Relaxed structures from a DFT study of Ni on Al's site in AlAs (F-43m)

They can include metastable forms and reference structures, such as a clean host or a free molecule. Learned potentials proposed many of the starting structures, and made any amorphous part.

A periodic cell (Al26As27Ni, charge +1), relaxed in r2SCAN:
54
Lattice="-8.5181 0 8.5181 0 8.5181 8.5181 -8.5181 8.5181 0" pbc="T T T"
Al -2.844 0.071 2.833
Al -2.831 5.616 2.827
Al -8.497 5.737 2.833
Al -8.52 11.305 2.847
Al -5.618 8.474 2.909
As -4.267 4.234 4.261
As -7.085 7.087 4.303
As -9.934 9.928 4.295
Al -2.906 8.491 5.618
Al -5.694 0.071 5.679
Al -2.835 2.856 5.69
Al -5.701 5.617 5.694
Al -11.36 5.686 5.683
Al -8.514 8.502 5.709
Al -5.697 11.371 5.69
As -7.126 4.189 7.112
As -9.934 7.078 7.112
As -4.309 7.092 7.074
As -12.751 9.927 7.109
As -7.115 9.955 7.103
As -9.941 12.804 7.1
Ni -8.524 0.164 8.52
Al -8.527 5.637 8.517
Al -2.835 5.742 8.479
Al -11.337 8.503 8.531
Al -5.716 8.506 8.503
Al -14.202 11.304 8.518
Al -2.853 11.307 8.505
Al -8.526 11.38 8.518
Al -14.214 5.737 8.551
As -9.929 4.188 9.922
As -7.123 7.082 9.92
As -4.302 9.93 9.922
As -9.941 9.955 9.929
As -12.779 12.794 9.934
As -7.111 12.806 9.934
As -9.853 15.743 9.853
As -12.739 7.086 9.961
As -15.601 9.744 9.967
Al -5.697 5.689 11.346
Al -8.539 8.507 11.327
Al -11.356 11.371 11.344
Al -5.699 11.376 11.344
As -9.968 7.092 12.735
As -7.121 9.933 12.741
As -12.785 9.98 12.776
As -15.624 12.794 12.785
As -9.949 12.796 12.763
As -12.787 15.616 12.774
Al -8.558 5.74 14.206
Al -8.544 11.311 14.185
As -9.959 9.761 15.594
As -12.794 12.795 15.615
As -15.709 15.742 15.706

A periodic cell (Al26As27Ni, charge +1, atomic moments summing to 1.5 μB), relaxed in r2SCAN:
54
Lattice="-8.5181 0 8.5181 0 8.5181 8.5181 -8.5181 8.5181 0" pbc="T T T"
Al -5.676 5.679 0.027
Al -2.825 0.05 2.826
Al -5.675 2.842 2.844
Al -8.495 5.678 2.844
Al -2.845 5.684 2.843
As -4.26 4.257 4.258
As -7.095 7.102 4.26
As -9.924 9.939 4.265
Al -5.694 0.05 5.69
Al -8.513 2.838 5.699
Al -2.845 2.841 5.672
Al -11.348 5.691 5.689
Al -5.675 5.684 5.672
Al -0.026 5.68 5.674
Al -8.508 8.517 5.685
As -7.102 4.27 7.1
As -9.934 7.11 7.102
As -4.262 7.102 7.092
As -12.773 9.938 7.111
As -7.095 9.943 7.096
As -9.94 12.76 7.094
Al -11.336 2.838 8.528
Al -5.695 2.844 8.506
Al -8.517 5.694 8.519
Al -2.842 5.681 8.487
Al -11.353 8.517 8.527
Al -5.682 8.517 8.51
Al -8.518 11.35 8.518
Ni -8.511 17 8.524
As -9.934 4.27 9.936
As -12.776 7.103 9.942
As -7.1 7.11 9.935
As -15.684 9.869 9.871
As -9.941 9.942 9.94
As -4.264 9.939 9.925
As -12.782 12.777 9.947
As -7.098 12.762 9.94
As -9.892 15.632 9.892
Al -8.526 2.844 11.342
Al -5.686 5.694 11.35
Al -14.207 8.528 11.348
Al -8.527 8.517 11.352
Al -11.358 11.358 11.362
As -9.943 7.102 12.774
As -12.775 9.94 12.779
As -7.113 9.94 12.771
As -15.606 12.777 12.772
As -9.944 12.777 12.785
As -12.775 15.616 12.779
Al -11.342 8.529 14.211
Al -14.191 11.358 14.197
As -12.768 12.776 15.611
As -9.86 9.859 15.693
As -15.663 15.632 15.661

A periodic cell (Al26As27Ni, charge -3), relaxed in r2SCAN:
54
Lattice="-8.5181 0 8.5181 0 8.5181 8.5181 -8.5181 8.5181 0" pbc="T T T"
As -7.116 7.1 4.232
As -9.956 9.937 4.238
As -4.268 4.27 4.251
Al -2.841 2.84 5.679
Al -5.7 5.691 5.68
Al -8.532 8.512 5.654
As -7.105 4.235 7.087
As -9.952 7.083 7.085
As -4.248 7.095 7.096
As -12.799 9.937 7.081
As -7.105 9.938 7.087
As -9.947 12.802 7.09
Al -8.528 5.645 8.509
Al -11.383 8.512 8.505
Al -5.671 8.51 8.511
Al -8.529 11.374 8.508
Ni -8.523 17.01 8.513
Al -14.258 11.291 8.576
Al -11.318 14.239 8.585
As -15.726 9.831 9.829
As -9.95 4.234 9.933
As -12.805 7.1 9.92
As -7.106 7.086 9.932
As -9.95 9.938 9.933
As -4.259 9.936 9.939
As -12.793 12.763 9.917
As -7.112 12.8 9.925
As -9.87 15.702 9.854
Al -11.358 5.692 11.337
Al -14.265 8.583 11.29
Al -16.979 11.289 11.296
Al -5.698 11.361 11.34
Al -8.6 14.242 11.3
Al -11.329 16.965 11.311
Al -8.526 8.51 11.368
Al -11.385 11.356 11.375
Al -14.2 14.161 11.357
As -9.942 7.095 12.79
As -12.784 9.903 12.772
As -7.099 9.935 12.778
As -15.64 12.762 12.761
As -9.928 12.762 12.778
As -12.788 15.604 12.767
Al -8.593 11.286 14.243
Al -14.183 11.356 14.169
Al -16.971 14.239 14.237
Al -11.376 14.156 14.179
Al -14.244 16.965 14.225
Al -11.303 8.585 14.253
As -12.778 12.762 15.627
As -9.837 9.826 15.718
As -15.702 15.702 15.684
Al -11.312 11.287 16.962
Al -14.255 14.241 16.955

A periodic cell (Al26As27Ni, charge -2, atomic moments summing to 0.9 μB), relaxed in r2SCAN:
54
Lattice="-8.5181 0 8.5181 0 8.5181 8.5181 -8.5181 8.5181 0" pbc="T T T"
As -7.095 7.093 4.241
As -9.927 9.941 4.241
As -4.257 4.257 4.255
Al -5.68 5.682 5.681
Al -8.509 8.513 5.66
Al -11.353 11.343 5.675
As -7.095 4.25 7.097
As -9.935 7.104 7.095
As -4.239 7.093 7.095
As -12.79 9.941 7.1
As -7.09 9.937 7.092
As -9.939 12.774 7.09
Ni -8.509 0.035 8.519
Al -8.512 5.67 8.515
Al -11.372 8.514 8.519
Al -5.656 8.513 8.511
Al -8.514 11.362 8.515
Al -14.231 11.329 8.571
Al -11.314 14.219 8.556
As -9.93 4.252 9.933
As -12.789 7.093 9.933
As -7.092 7.103 9.937
As -15.667 9.878 9.885
As -9.938 9.937 9.938
As -4.236 9.94 9.929
As -12.774 12.782 9.932
As -7.091 12.775 9.938
As -9.85 15.662 9.853
Al -11.35 5.681 11.348
Al -14.228 8.564 11.321
Al -16.975 11.331 11.319
Al -8.556 14.219 11.317
Al -11.302 16.996 11.306
Al -8.517 8.515 11.371
Al -5.675 11.343 11.351
Al -11.365 11.362 11.369
Al -14.183 14.191 11.363
As -9.932 7.091 12.786
As -12.771 9.923 12.776
As -7.099 9.941 12.789
As -15.613 12.782 12.773
As -9.929 12.78 12.778
As -12.771 15.633 12.775
Al -11.314 8.563 14.228
Al -8.57 11.326 14.234
Al -14.177 11.362 14.182
Al -16.992 14.218 14.23
Al -11.36 14.188 14.187
Al -14.242 16.997 14.242
As -12.768 12.78 15.62
As -9.873 9.87 15.67
As -15.696 15.661 15.692
Al -11.309 11.327 16.977
Al -14.232 14.22 16.991

A periodic cell (Al26As27Ni, atomic moments summing to 0.9 μB), relaxed in r2SCAN:
54
Lattice="-8.5181 0 8.5181 0 8.5181 8.5181 -8.5181 8.5181 0" pbc="T T T"
Al -5.691 5.7 0.016
Al -2.79 0.033 2.797
Al -2.826 5.643 2.827
Al -8.497 5.697 2.828
As -4.253 4.236 4.257
As -7.075 7.085 4.274
As -9.913 9.932 4.263
Al -5.721 0.035 5.716
Al -5.68 5.644 5.687
Al -11.354 5.695 5.676
Al -0.011 5.703 5.69
Al -8.498 8.506 5.684
Al -11.352 11.346 5.678
As -7.106 4.222 7.104
As -9.927 7.099 7.104
As -4.264 7.089 7.08
As -12.771 9.931 7.113
As -7.09 9.945 7.095
As -9.937 12.766 7.089
Ni -8.519 0.107 8.511
Al -8.512 5.661 8.514
Al -2.812 5.705 8.497
Al -11.351 8.507 8.529
Al -5.676 8.507 8.503
Al -14.208 11.331 8.545
Al -8.513 11.359 8.517
As -9.828 15.657 9.847
As -9.92 4.222 9.925
As -7.102 7.1 9.927
As -15.62 9.828 9.933
As -9.937 9.945 9.937
As -4.255 9.932 9.916
As -12.77 12.796 9.936
As -7.088 12.767 9.942
As -12.76 7.087 9.952
Al -8.527 8.508 11.349
Al -16.996 11.334 11.345
Al -5.674 5.696 11.352
Al -14.172 8.52 11.379
Al -5.672 11.346 11.353
Al -11.356 11.37 11.355
As -9.949 7.087 12.759
As -7.113 9.936 12.767
As -12.773 9.955 12.774
As -15.605 12.797 12.778
As -9.941 12.797 12.768
As -12.774 15.64 12.774
Al -11.37 8.526 14.173
Al -8.553 11.338 14.199
Al -14.19 11.37 14.193
As -9.926 9.845 15.611
As -12.777 12.798 15.609
As -15.707 15.657 15.711
Al -11.34 11.336 16.997

A periodic cell (Al26As27Ni, atomic moments summing to 2.1 μB), relaxed in r2SCAN:
54
Lattice="-8.5181 0 8.5181 0 8.5181 8.5181 -8.5181 8.5181 0" pbc="T T T"
Al -2.819 2.823 0.005
Al -2.838 0.019 2.837
Al -5.681 2.848 2.839
Al -0.003 2.826 2.822
Al -8.516 5.688 2.838
Al -2.842 5.684 2.842
As -4.259 4.263 4.259
As -7.099 7.107 4.262
As -9.937 9.944 4.263
Al -5.68 0.019 5.68
Al -8.517 2.822 5.7
Al -2.838 2.848 5.678
Al -11.351 5.674 5.685
Al -5.677 5.683 5.675
Al -8.518 8.52 5.682
As -7.097 4.266 7.096
As -9.935 7.101 7.101
As -4.265 7.107 7.098
As -12.771 9.944 7.098
As -7.098 9.943 7.099
As -9.936 12.782 7.099
Al -5.695 2.827 8.511
Al -14.198 5.688 8.524
Al -8.518 5.676 8.518
Al -2.838 5.689 8.51
Al -11.354 8.52 8.518
Al -5.681 8.52 8.519
Al -8.518 11.359 8.518
Ni -8.513 16.994 8.522
As -9.939 4.266 9.94
As -12.772 7.107 9.937
As -7.1 7.101 9.936
As -15.674 9.885 9.878
As -9.937 9.943 9.938
As -4.264 9.945 9.938
As -12.781 12.774 9.939
As -7.101 12.783 9.936
As -9.913 15.653 9.911
Al -14.21 8.528 11.343
Al -5.683 5.676 11.352
Al -8.517 8.52 11.355
Al -11.359 11.356 11.362
As -9.937 7.107 12.774
As -12.775 9.938 12.779
As -7.099 9.945 12.773
As -15.614 12.774 12.773
As -9.937 12.773 12.784
As -12.776 15.607 12.778
Al -8.523 5.689 14.199
Al -11.34 8.528 14.215
Al -14.192 11.356 14.196
As -12.77 12.773 15.618
As -15.641 15.653 15.642
As -9.872 9.877 15.684

A periodic cell (Al63As64Ni, charge -1, atomic moments summing to 1.6 μB), relaxed in r2SCAN:
128
Lattice="-11.3574 0 11.3574 0 11.3574 11.3574 -11.3574 11.3574 0" pbc="T T T"
As -4.257 4.256 4.257
As -7.097 7.098 4.26
As -9.93 9.936 4.263
As -12.775 12.776 4.256
Al -5.679 0 5.679
Al -5.678 5.675 5.679
Al -8.523 8.515 5.682
Al -11.354 11.356 5.671
Al -14.19 14.192 5.675
As -7.1 4.256 7.1
As -9.938 7.089 7.104
As -4.259 7.098 7.098
As -12.775 9.938 7.099
As -7.097 9.937 7.098
As -15.615 12.778 7.1
As -9.938 12.78 7.099
As -12.775 15.622 7.098
Al -8.532 5.656 8.532
Al -11.359 8.512 8.518
Al -5.68 8.516 8.524
Al -14.196 11.355 8.519
Al -8.516 11.359 8.517
Al -17.04 14.192 8.525
Al -11.354 14.203 8.519
Al -14.19 17.044 8.525
As -9.946 4.226 9.944
As -12.775 7.092 9.94
As -7.104 7.09 9.938
As -15.616 9.938 9.94
As -9.938 9.937 9.938
As -4.26 9.938 9.931
As -18.459 12.775 9.939
As -12.777 12.781 9.939
As -7.099 12.78 9.938
As -15.617 15.622 9.939
As -9.939 15.628 9.939
As -12.778 18.471 9.936
Ni -11.368 0.125 11.349
Al -11.358 5.655 11.357
Al -14.197 8.512 11.356
Al -8.518 8.512 11.359
Al -17.044 11.356 11.361
Al -11.357 11.357 11.357
Al -5.671 11.357 11.354
Al -19.897 14.154 11.391
Al -14.196 14.203 11.361
Al -8.518 14.203 11.355
Al -17.032 17.041 11.366
Al -11.357 17.058 11.358
Al -14.158 19.925 11.374
As -12.7 21.366 12.709
As -12.77 4.226 12.769
As -15.611 7.089 12.777
As -9.94 7.092 12.774
As -18.453 9.936 12.786
As -12.777 9.937 12.777
As -7.099 9.938 12.775
As -21.286 12.706 12.787
As -15.616 12.78 12.777
As -9.939 12.781 12.776
As -4.254 12.776 12.775
As -18.458 15.615 12.775
As -12.776 15.628 12.776
As -7.097 15.621 12.776
As -15.605 18.477 12.768
As -9.935 18.47 12.78
Al -14.183 5.656 14.183
Al -17.033 8.515 14.192
Al -11.356 8.512 14.196
Al -19.863 11.371 14.21
Al -14.198 11.359 14.198
Al -8.519 11.356 14.196
Al -22.68 14.154 14.176
Al -17.037 14.201 14.201
Al -11.36 14.203 14.197
Al -5.674 14.191 14.189
Al -19.873 17.032 14.199
Al -8.524 17.043 14.191
Al -14.196 17.053 14.196
Al -17.03 19.878 14.197
Al -11.374 19.921 14.164
Al -14.157 22.696 14.158
As -12.777 7.089 15.611
As -15.617 9.937 15.618
As -9.94 9.938 15.616
As -18.443 12.783 15.629
As -12.777 12.78 15.616
As -7.1 12.779 15.615
As -21.297 15.615 15.615
As -15.614 15.628 15.613
As -9.94 15.622 15.618
As -18.457 18.462 15.616
As -12.77 18.475 15.606
As -15.608 21.306 15.607
Al -14.191 8.516 17.035
Al -17.037 11.362 17.035
Al -11.361 11.356 17.044
Al -19.872 14.201 17.036
Al -14.201 14.201 17.036
Al -8.526 14.192 17.041
Al -22.705 17.041 17.04
Al -17.037 17.041 17.036
Al -11.368 17.042 17.031
Al -19.876 19.878 17.042
Al -14.197 19.878 17.03
As -15.633 12.784 18.44
As -12.784 9.938 18.455
As -9.94 12.776 18.46
As -18.46 15.628 18.458
As -12.777 15.619 18.453
As -21.304 18.477 18.468
As -15.617 18.462 18.455
As -18.466 21.306 18.465
Al -14.212 11.375 19.86
Al -17.037 14.201 19.871
Al -11.395 14.161 19.89
Al -14.2 17.033 19.872
Al -19.877 17.053 19.877
Al -22.697 19.925 19.914
Al -17.043 19.878 19.875
Al -19.915 22.696 19.916
As -12.797 12.726 21.274
As -15.619 15.619 21.295
As -18.467 18.476 21.303
As -21.365 21.367 21.373
Al -14.182 14.161 22.678
Al -17.041 17.042 22.705
Al -19.91 19.921 22.7

A periodic cell (Al63As64Ni, charge +1), relaxed in r2SCAN:
128
Lattice="-11.3574 0 11.3574 0 11.3574 11.3574 -11.3574 11.3574 0" pbc="T T T"
Al -5.684 5.686 0.004
Al -2.815 0.055 2.816
Al -2.826 5.644 2.827
Al -8.518 5.687 2.84
Al -5.657 8.494 2.848
Al -11.32 8.587 2.819
Al -11.347 14.145 2.83
Al -8.447 11.341 2.914
As -4.256 4.249 4.256
As -7.094 7.091 4.264
As -9.912 9.94 4.296
As -12.764 12.773 4.284
Al -5.679 0.037 5.678
Al -11.355 5.687 5.672
Al -5.678 5.668 5.679
Al -0.006 5.686 5.684
Al -14.19 8.533 5.68
Al -8.51 8.494 5.702
Al -2.846 8.496 5.658
Al -5.679 11.341 5.679
Al -11.343 11.352 5.706
Al -14.194 14.207 5.689
Al -8.511 14.206 5.694
As -7.102 4.249 7.101
As -9.94 7.08 7.115
As -4.263 7.092 7.094
As -12.773 9.935 7.11
As -7.104 9.934 7.105
As -15.606 12.778 7.11
As -9.931 12.79 7.109
As -12.773 15.624 7.106
Al -2.908 11.352 8.446
Al -8.545 0.055 8.54
Al -8.532 5.644 8.531
Al -2.84 5.687 8.518
Al -17.036 8.533 8.526
Al -11.355 8.509 8.527
Al -5.698 8.497 8.511
Al -14.186 11.357 8.53
Al -8.523 11.356 8.523
Al -17.027 14.206 8.521
Al -11.353 14.207 8.527
As -12.776 7.086 9.94
As -7.116 7.082 9.939
As -15.606 9.935 9.943
As -9.941 9.936 9.94
As -4.291 9.946 9.912
As -12.773 12.787 9.942
As -7.109 12.791 9.931
As -15.61 15.623 9.941
As -9.937 15.64 9.936
As -12.777 18.474 9.936
As -9.958 4.208 9.954
As -18.435 12.771 9.951
Al -5.674 5.686 11.35
Al -2.81 8.593 11.316
Al -5.704 11.355 11.343
Al -2.827 14.146 11.343
Ni -11.359 0.181 11.357
Al -11.358 5.663 11.357
Al -14.188 8.509 11.36
Al -8.528 8.51 11.355
Al -19.902 8.589 11.397
Al -17.011 11.353 11.372
Al -11.358 11.359 11.357
Al -19.892 14.142 11.365
Al -14.189 14.207 11.361
Al -8.527 14.208 11.353
Al -11.356 17.055 11.358
As -12.667 21.424 12.679
As -12.759 4.208 12.759
As -15.6 7.08 12.776
As -9.941 7.086 12.774
As -18.422 9.941 12.803
As -12.775 9.936 12.774
As -7.11 9.937 12.77
As -21.275 12.6 12.805
As -15.607 12.79 12.783
As -9.943 12.788 12.772
As -4.279 12.774 12.762
As -18.465 15.602 12.783
As -12.779 15.64 12.777
As -7.105 15.624 12.773
As -15.593 18.503 12.762
As -9.936 18.475 12.78
Al -8.518 5.679 14.197
Al -11.36 8.51 14.187
Al -5.681 8.534 14.187
Al -14.192 11.356 14.192
Al -8.531 11.358 14.184
Al -17.023 14.205 14.204
Al -11.362 14.208 14.188
Al -5.688 14.207 14.192
Al -14.189 17.07 14.188
As -12.775 7.081 15.599
As -15.61 9.934 15.611
As -9.944 9.936 15.604
As -12.784 12.791 15.605
As -7.111 12.779 15.604
As -21.289 15.604 15.61
As -9.943 15.625 15.609
As -15.612 15.651 15.609
As -18.459 18.471 15.613
As -12.766 18.5 15.595
As -15.6 21.309 15.598
As -18.422 12.8 15.651
Al -8.527 8.534 17.033
Al -11.372 11.355 17.009
Al -14.205 14.207 17.021
Al -8.523 14.208 17.025
Al -17.038 17.057 17.035
As -12.803 9.945 18.421
As -15.652 12.801 18.419
As -9.953 12.775 18.432
As -12.785 15.608 18.458
As -18.462 15.651 18.462
As -21.308 18.501 18.478
As -15.616 18.47 18.457
As -18.474 21.309 18.472
Al -11.397 8.591 19.899
Al -11.375 14.15 19.881
Al -17.05 14.206 19.868
Al -14.199 17.036 19.873
Al -19.884 17.07 19.884
As -12.795 12.613 21.269
As -15.611 15.605 21.289
As -18.479 18.501 21.308
As -21.399 21.424 21.4

A periodic cell (Al63As64Ni, charge -2, atomic moments summing to 0.9 μB), relaxed in r2SCAN:
128
Lattice="-11.3574 0 11.3574 0 11.3574 11.3574 -11.3574 11.3574 0" pbc="T T T"
As -9.94 9.936 4.239
As -12.77 12.781 4.236
As -4.257 4.258 4.256
As -7.1 7.099 4.257
Al -5.679 5.677 5.678
Al -8.53 8.53 5.667
Al -11.355 11.356 5.652
Al -14.185 14.182 5.663
As -7.102 4.258 7.101
As -9.938 7.096 7.095
As -4.258 7.099 7.099
As -12.776 9.942 7.092
As -7.093 9.937 7.093
As -15.62 12.778 7.095
As -9.938 12.775 7.093
As -12.777 15.617 7.091
Al -8.531 5.668 8.531
Al -11.36 8.515 8.512
Al -5.667 8.53 8.53
Al -14.201 11.354 8.514
Al -8.512 11.359 8.513
Al -17.053 14.182 8.53
Al -11.353 14.199 8.512
Al -14.19 17.037 8.525
As -9.94 4.246 9.941
As -12.776 7.099 9.939
As -7.095 7.096 9.938
As -15.624 9.942 9.94
As -9.936 9.938 9.937
As -4.238 9.935 9.939
As -18.481 12.78 9.945
As -12.778 12.779 9.937
As -7.091 12.775 9.939
As -15.624 15.616 9.938
As -9.938 15.619 9.938
As -12.781 18.459 9.934
Ni -11.357 0.052 11.359
Al -11.357 5.66 11.358
Al -14.203 8.516 11.355
Al -8.512 8.516 11.361
Al -17.065 11.357 11.36
Al -11.357 11.357 11.358
Al -5.649 11.356 11.355
Al -19.92 14.166 11.412
Al -14.203 14.199 11.362
Al -8.512 14.199 11.353
Al -17.035 17.037 11.373
Al -11.358 17.054 11.357
Al -14.15 19.908 11.397
As -21.339 12.729 12.736
As -12.691 21.337 12.693
As -12.774 4.246 12.775
As -15.621 7.096 12.777
As -9.938 7.099 12.777
As -18.478 9.937 12.776
As -12.778 9.938 12.778
As -7.091 9.942 12.776
As -15.623 12.775 12.776
As -9.937 12.779 12.778
As -4.233 12.779 12.77
As -18.456 15.619 12.774
As -12.778 15.619 12.777
As -7.091 15.616 12.777
As -15.612 18.461 12.773
As -9.935 18.46 12.78
Al -14.132 22.671 14.134
Al -14.185 5.668 14.184
Al -17.049 8.53 14.185
Al -11.354 8.515 14.203
Al -19.915 11.402 14.16
Al -14.203 11.359 14.203
Al -8.514 11.354 14.201
Al -22.66 14.167 14.155
Al -17.047 14.197 14.202
Al -11.362 14.199 14.203
Al -5.662 14.182 14.184
Al -19.871 17.031 14.201
Al -14.201 17.044 14.202
Al -8.526 17.038 14.189
Al -17.025 19.874 14.198
Al -11.397 19.908 14.152
As -12.777 7.096 15.62
As -15.622 9.937 15.621
As -9.939 9.942 15.623
As -18.457 12.77 15.615
As -12.777 12.775 15.623
As -7.095 12.778 15.619
As -21.298 15.62 15.617
As -15.616 15.614 15.617
As -9.938 15.617 15.623
As -18.454 18.462 15.618
As -12.773 18.46 15.613
As -15.602 21.307 15.603
Al -14.186 8.529 17.047
Al -17.036 11.377 17.037
Al -19.87 14.198 17.026
Al -14.201 14.197 17.049
Al -22.699 17.037 17.038
Al -17.035 17.035 17.037
Al -11.374 17.037 17.035
Al -19.874 19.873 17.047
Al -14.198 19.873 17.026
Al -17.036 22.701 17.036
Al -11.359 11.356 17.064
Al -8.53 14.182 17.051
As -12.776 9.935 18.475
As -15.614 12.769 18.459
As -9.945 12.78 18.479
As -18.455 15.615 18.457
As -12.773 15.619 18.457
As -21.299 18.46 18.459
As -15.617 18.461 18.456
As -18.47 21.307 18.47
Al -14.156 11.4 19.914
Al -17.023 14.197 19.872
Al -11.411 14.166 19.919
Al -19.871 17.044 19.872
Al -14.2 17.03 19.872
Al -22.676 19.907 19.92
Al -17.047 19.873 19.875
Al -19.94 22.671 19.939
As -12.73 12.726 21.337
As -15.614 15.618 21.299
As -18.46 18.461 21.3
As -21.383 21.338 21.379
Al -14.15 14.165 22.661
Al -17.037 17.037 22.699
Al -19.923 19.909 22.675

A periodic cell (Al63As64Ni, atomic moments summing to 2.1 μB), relaxed in r2SCAN:
128
Lattice="-11.3574 0 11.3574 0 11.3574 11.3574 -11.3574 11.3574 0" pbc="T T T"
Al -2.818 2.817 0.001
Al -5.672 5.672 0.004
Al -5.678 2.842 2.837
Al 0 2.818 2.82
Al -8.52 5.683 2.839
Al -2.837 5.676 2.837
As -4.26 4.262 4.258
As -7.099 7.102 4.258
As -9.938 9.938 4.253
As -12.779 12.776 4.256
Al -5.679 0.008 5.678
Al -8.522 2.842 5.681
Al -2.837 2.842 5.676
Al -11.356 5.672 5.686
Al -5.679 5.682 5.678
Al -0.003 5.673 5.672
Al -14.191 8.517 5.683
Al -8.52 8.522 5.676
Al -11.357 11.355 5.673
Al -5.678 11.359 5.68
Al -8.518 14.19 5.679
As -7.099 4.262 7.098
As -9.936 7.101 7.098
As -4.259 7.102 7.098
As -12.774 9.942 7.1
As -7.1 9.939 7.098
As -15.615 12.782 7.099
As -9.942 12.775 7.099
As -12.778 15.618 7.1
Al -5.681 2.841 8.519
Al -14.193 5.676 8.522
Al -8.522 5.676 8.519
Al -2.839 5.683 8.518
Al -17.032 8.518 8.525
Al -11.357 8.517 8.519
Al -5.678 8.523 8.518
Al -14.196 11.358 8.519
Al -8.518 11.357 8.518
Al -11.357 14.197 8.518
Al -5.678 14.19 8.52
Al -8.52 17.033 8.522
As -9.939 4.255 9.938
As -12.775 7.1 9.94
As -7.1 7.1 9.934
As -15.614 9.942 9.941
As -9.938 9.939 9.937
As -4.254 9.937 9.938
As -18.458 12.776 9.935
As -12.776 12.778 9.938
As -7.1 12.775 9.941
As -15.614 15.618 9.936
As -9.942 15.618 9.942
As -12.778 18.463 9.937
Al -8.538 2.819 11.356
Al -11.357 5.674 11.357
Al -5.685 5.673 11.352
Al -19.887 8.531 11.354
Al -14.196 8.517 11.359
Al -8.519 8.517 11.356
Al -2.829 8.531 11.36
Al -17.041 11.354 11.358
Al -11.358 11.357 11.357
Al -5.674 11.354 11.357
Al -14.196 14.197 11.357
Al -8.519 14.197 11.357
Al -11.358 17.045 11.357
Ni -11.355 22.696 11.36
As -21.347 12.725 12.725
As -12.738 21.335 12.736
As -12.776 4.255 12.777
As -15.616 7.101 12.78
As -9.941 7.1 12.774
As -18.461 9.937 12.777
As -12.778 9.939 12.777
As -7.102 9.942 12.773
As -15.616 12.775 12.773
As -9.939 12.779 12.776
As -4.258 12.775 12.779
As -18.465 15.606 12.779
As -12.773 15.618 12.773
As -7.101 15.618 12.778
As -15.617 18.454 12.777
As -9.938 18.463 12.777
Al -8.522 5.678 14.193
Al -17.038 8.522 14.196
Al -11.359 8.517 14.196
Al -5.684 8.519 14.191
Al -19.894 11.362 14.178
Al -14.197 11.357 14.197
Al -8.52 11.358 14.196
Al -2.826 11.356 14.183
Al -17.036 14.189 14.196
Al -11.358 14.197 14.197
Al -14.193 17.033 14.195
Al -11.362 19.889 14.185
As -12.78 7.101 15.616
As -15.617 9.939 15.616
As -9.942 9.941 15.614
As -18.463 12.773 15.61
As -12.774 12.775 15.616
As -7.101 12.782 15.615
As -21.293 15.605 15.608
As -15.617 15.615 15.616
As -9.938 15.619 15.614
As -18.456 18.454 15.616
As -12.775 18.455 15.616
As -15.614 21.29 15.615
Al -14.196 8.522 17.038
Al -8.524 8.518 17.031
Al -11.358 11.355 17.041
Al -14.196 14.19 17.037
Al -17.036 17.033 17.036
As -12.777 9.937 18.461
As -15.608 12.774 18.464
As -9.937 12.776 18.458
As -18.456 15.615 18.457
As -12.778 15.604 18.466
As -21.295 18.455 18.456
As -15.617 18.454 18.456
As -18.458 21.29 18.458
Al -11.354 8.531 19.887
Al -14.177 11.362 19.896
Al -8.532 11.356 19.889
Al -11.358 14.174 19.897
As -15.606 15.604 21.294
As -18.456 18.455 21.297
As -21.335 21.335 21.336
As -12.722 12.721 21.352

A periodic cell (Al26As27Ni, charge -1, atomic moments summing to 1.6 μB), relaxed in r2SCAN:
54
Lattice="-8.5181 0 8.5181 0 8.5181 8.5181 -8.5181 8.5181 0" pbc="T T T"
Al -2.829 5.664 2.835
As -4.254 4.25 4.264
As -7.093 7.091 4.263
As -9.94 9.935 4.258
Al -5.684 5.663 5.689
Al -8.517 8.512 5.675
Al -11.348 11.354 5.689
As -7.104 4.232 7.103
As -9.937 7.093 7.101
As -4.259 7.093 7.097
As -12.779 9.935 7.098
As -7.097 9.937 7.1
As -9.934 12.789 7.102
Ni -8.539 0.088 8.501
Al -8.518 5.66 8.52
Al -11.362 8.511 8.521
Al -5.671 8.513 8.52
Al -14.216 11.317 8.548
Al -8.515 11.364 8.521
Al -11.326 14.229 8.543
As -9.934 4.231 9.933
As -12.774 7.091 9.944
As -7.1 7.095 9.937
As -15.63 9.864 9.926
As -9.937 9.937 9.941
As -4.255 9.936 9.943
As -12.779 12.783 9.929
As -7.096 12.787 9.942
As -9.867 15.676 9.883
Al -17.006 11.318 11.34
Al -8.54 14.225 11.335
Al -11.327 17.015 11.331
Al -14.2 8.528 11.355
Al -8.517 8.512 11.366
Al -11.363 11.362 11.36
Al -5.681 11.355 11.357
Al -14.194 14.191 11.363
As -9.94 7.093 12.78
As -12.783 9.939 12.773
As -7.094 9.936 12.783
As -15.626 12.783 12.777
As -9.935 12.786 12.773
As -12.78 15.626 12.775
Al -11.362 8.532 14.193
Al -8.554 11.328 14.205
Al -14.196 11.363 14.192
Al -17.011 14.229 14.229
Al -11.364 14.193 14.192
Al -14.224 17.015 14.228
As -9.949 9.896 15.603
As -12.782 12.786 15.621
As -15.673 15.677 15.689
Al -11.349 11.327 17.001
Al -14.222 14.225 17.016
